Computed properties of SnGeGaSb3S8 (Pm)

SnGeGaSb3S8 was built from Ge2BiSb3Te8 (Pm; itself made from GeSb2Te4 by substitution) by replacing 50% of the Ge by Sn in an ordered pattern, then replacing Bi by Ga, then replacing Te by S.

How was it computed?
VASP relaxed the cell in PBE+D3(BJ), with PBE PAW potentials (S, Ga_d, Ge_d, Sn_d, Sb), a 500 eV cutoff, Gaussian smearing of 0.1 eV.

Computing times, on virtual CPUs of a shared server
Method | k-points | One run
PBE+D3(BJ) (VASP) | 5×8×3 | 2.8 min on 6 CPUs
r2SCAN (VASP) | 5×8×3 | 7 min on 8 CPUs
One run is the wall time to compute the 14-atom cell from scratch, at fixed geometry with those k-points, plus any analysis of its bands, orbitals and charges, which differs between methods.

An atom moved by 1.6 Å as the cell relaxed, so its bonds may not be those that it was built with. The cell's proportions changed by 34% as it relaxed. A machine-learned potential finds that this structure, once disturbed, distorts and gains at least 21 meV per atom. The density of states is a broadened average over interpolated bands, and can be 20% or more from the value at the Fermi level itself. The formation energy's elemental references include the S8 molecule.

Where are the atoms?
The crystal is monoclinic (Pm). Its primitive cell in POSCAR format:
SnGeGaSb3S8
1.0
0 6.226 -0.1775
3.5155 0 0
0 -1.8219 -15.1119
Sn Ge Sb S Ga
1 1 3 8 1
Direct
0.037 0 0.984
0.5389 0.5 0.9862
0.0444 0 0.4719
0.4465 0.5 0.368
0.4073 0.5 0.5883
0.3556 0 0.2581
0.6123 0 0.7017
0.3653 0 0.8926
0.7156 0 0.0791
0.8441 0.5 0.3575
0.1314 0.5 0.7053
0.8347 0.5 0.8879
0.2392 0.5 0.0807
0.9277 0 0.6387

What does the calculation predict?
Method | Formation energy (eV/atom) | Volume per atom (Å³) | Density of states within 0.4 eV of E_F (states/eV per atom)
PBE+D3(BJ) | −0.275 | 23.71 | 0.20

It has no band gap in PBE+D3(BJ), and the states at the Fermi level are mainly S p and Sb p.